In5Ga3Te8 (Pm)

In5Ga3Te8 was built from In5Ga3S8 (Pm; itself made from InS by substitution) by replacing S by Te.

How was it computed?
We optimised the atoms and lattice with plane-wave PBEsol in VASP, keeping the symmetry.

Computing times, on virtual CPUs of a shared AMD EPYC server
Method | k-points | One run
PBEsol (VASP) | 6×7×1 | not given
SCAN (GPAW) | 6×7×1 | 29 min on 8 CPUs
One run is the wall time to compute the 16-atom cell from scratch, at fixed geometry with those k-points, plus any analysis of its bands, orbitals and charges, which differs between methods.

What does the calculation predict?
Formation energy (eV/atom): PBEsol gives −0.237
Volume per atom (Å³): PBEsol gives 27.65

It has no band gap in PBEsol. MS0 in the program VASP has no result, as its relaxation didn't settle in 14 steps. The hybrid r2SCANh in the program VASP has no result, as it ends with partly filled bands, in which exact exchange at long range can trap a run.

Where are the atoms?
The crystal is monoclinic, Pm (No. 6), with a = 4.386 Å, b = 4.301 Å, c = 23.457 Å, β = 90.0°. Its sites are Te 1b (0.499, 1/2, 0.4361), 1b (0.510, 1/2, 0.0631), 1a (0.008, 0, 0.3208), 1a (0.002, 0, 0.1772), 1b (0.503, 1/2, 0.9253), 1b (0.511, 1/2, 0.5723), 1a (0.999, 0, 0.8199), 1a (0.006, 0, 0.6801); Ga 1b (0.397, 1/2, 0.8116), 1a (0.909, 0, 0.9345), 1a (0.100, 0, 0.5642); In 1b (0.508, 1/2, 0.3111), 1b (0.501, 1/2, 0.1876), 1a (0.980, 0, 0.4481), 1a (0.032, 0, 0.0501), 1b (0.536, 1/2, 0.6981).